Relaxed structures: Nb5N6

In Nb5N6, every N atom was replaced by C or P. Each began in the structure of Nb5N6, and the atoms and the lattice relaxed within its symmetry.

Nb5C6 (P63/mcm), relaxed in PBE (VASP):
{"group": "P6_3/mcm", "cell": {"a": 5.507, "c": 10.06}, "sites": [["C", "12k", 0, 0.3438, 0.6273], ["Nb", "4d", "1/3", "2/3", 0], ["Nb", "6g", 0, 0.3206, 0.25]]}

Nb5P6 (P63/mcm), relaxed in PBE (VASP):
{"group": "P6_3/mcm", "cell": {"a": 6.078, "c": 11.666}, "sites": [["Nb", "4d", "1/3", "2/3", 0], ["Nb", "6g", 0, 0.3405, 0.25], ["P", "12k", 0, 0.3144, 0.6198]]}

Nb5C6 (P63/mcm), held on the lattice of Nb5N6, relaxed in PBE (VASP):
{"group": "P6_3/mcm", "cell": {"a": 5.225, "c": 10.403}, "sites": [["C", "12k", 0, 0.3354, 0.6253], ["Nb", "4d", "1/3", "2/3", 0], ["Nb", "6g", 0, 0.3257, 0.25]]}
